Tetragonal Rh4NiPtAl6 from first principles

This crystal was built from Rh2NiAl3 (P4/mmm) by replacing 50% of the Ni by Pt in an ordered pattern.

The geometry is from r2SCAN (our DFT code, 500 eV cutoff) under symmetry constraints. Values from the hybrid HSE06 (our DFT code), PBEsol (our DFT code) and the machine-learned potential SevenNet-0 follow a separate relaxation.

Computing times, on virtual CPUs of a shared AMD EPYC server
Method | k-points | One run
r2SCAN (our DFT code) | 8×8×8 | 81 s on 1 CPU
PBEsol (our DFT code) | 8×8×8 | 55 s on 1 CPU
OFR2 (VASP) | 8×8×8 | not given
TPSS (VASP) | 8×8×8 | not given
HSE06 (our DFT code) | 8×8×8 | 61 s on 12 CPUs
HSEsol (our DFT code) | 8×8×8 | 81 s on 12 CPUs
SevenNet-0 | n/a | under 1 s on 1 CPU
One run is the wall time to compute the 12-atom cell from scratch, at fixed geometry with those k-points, plus any analysis of its bands, orbitals and charges, which differs between methods.

The properties listed below are for a state with no moment on Ni. HSE06 tends to make a metal's bands too wide and its moments too large, so a GGA is often nearer to measurement. The density of states is a broadened average over interpolated bands, and can be 20% or more from the value at the Fermi level itself.

Property | Method and value
Formation energy (eV/atom) | r2SCAN gives −1.043, HSE06 gives −1.192, PBEsol gives −0.983, SevenNet-0 gives −1.027
Volume per atom (Å³) | r2SCAN gives 13.21, HSE06 gives 13.12, PBEsol gives 13.15, SevenNet-0 gives 13.57
Bulk modulus (GPa) | PBEsol gives 201, SevenNet-0 gives 188
Density of states within 0.4 eV of E_F (states/eV per atom) | r2SCAN gives 0.41, HSE06 gives 0.31, PBEsol gives 0.42
Shear modulus (GPa) | PBEsol gives 55, SevenNet-0 gives 30
Debye temperature from elasticity (K) | PBEsol gives 358, SevenNet-0 gives 269

It has no band gap in r2SCAN. It has none in HSE06 or HSEsol either.

At 0 K, r2SCAN finds no imaginary vibration at the zone centre.

The crystal is tetragonal, I4/mmm (No. 139), with a = 4.217 Å, c = 17.833 Å. Its sites are Al 4d (0, 1/2, 1/4), 8g (0, 1/2, 0.0826); Pt 2a (0, 0, 0); Ni 2b (0, 0, 1/2); Rh 4e (0, 0, 0.1667), 4e (0, 0, 0.3350).